Relaxed structures: CsVAs2S7

In CsVAs2S7, every S atom was replaced by O, Se or Te. Each began in the structure of CsVAs2S7, and the atoms and the lattice relaxed within its symmetry.

CsVAs2S7 (C2), spin-polarized, relaxed in PBEsol (VASP):
{"group": "C2", "cell": {"a": 8.975, "b": 9.73, "c": 6.769, "beta": 99.52}, "sites": [["As", "4c", 0.1967, 0.2505, 0.5753], ["Cs", "2a", 0, 0.9844, 0], ["S", "2b", 0, 0.0991, 0.5], ["S", "4c", 0.1215, 0.4331, 0.7182], ["S", "4c", 0.1384, 0.6295, 0.2255], ["S", "4c", 0.1802, 0.7599, 0.6784], ["V", "2b", 0, 0.61, 0.5]]}

CsVAs2Se7 (C2), unstable to distortion according to a learned potential, relaxed in r2SCAN (VASP):
{"group": "C2", "cell": {"a": 9.642, "b": 10.264, "c": 7.144, "beta": 101.67}, "sites": [["As", "4c", 0.1881, 0.247, 0.5657], ["Cs", "2a", 0, 0.9909, 0], ["Se", "2b", 0, 0.0826, 0.5], ["Se", "4c", 0.1111, 0.4312, 0.7186], ["Se", "4c", 0.121, 0.6485, 0.2269], ["Se", "4c", 0.1873, 0.7504, 0.6892], ["V", "2b", 0, 0.6118, 0.5]]}

CsVAs2Se7 (C2), held on the lattice of CsVAs2S7, relaxed in PBEsol (VASP):
{"group": "C2", "cell": {"a": 8.975, "b": 9.73, "c": 6.769, "beta": 99.52}, "sites": [["As", "4c", 0.168, 0.244, 0.5711], ["Cs", "2a", 0, 0.0166, 0], ["Se", "2b", 0, 0.043, 0.5], ["Se", "4c", 0.0496, 0.4226, 0.7435], ["Se", "4c", 0.1214, 0.6674, 0.1997], ["Se", "4c", 0.1888, 0.7514, 0.6959], ["V", "2b", 0, 0.6091, 0.5]]}

CsVAs2Se7 (C2), held on the lattice of CsVAs2S7, relaxed in r2SCAN (VASP):
{"group": "C2", "cell": {"a": 8.952, "b": 9.893, "c": 6.946, "beta": 97.74}, "sites": [["As", "4c", 0.1746, 0.242, 0.5777], ["Cs", "2a", 0, 0.0111, 0], ["Se", "2b", 0, 0.0529, 0.5], ["Se", "4c", 0.0726, 0.427, 0.7354], ["Se", "4c", 0.1295, 0.6587, 0.2034], ["Se", "4c", 0.1889, 0.7561, 0.6858], ["V", "2b", 0, 0.6078, 0.5]]}
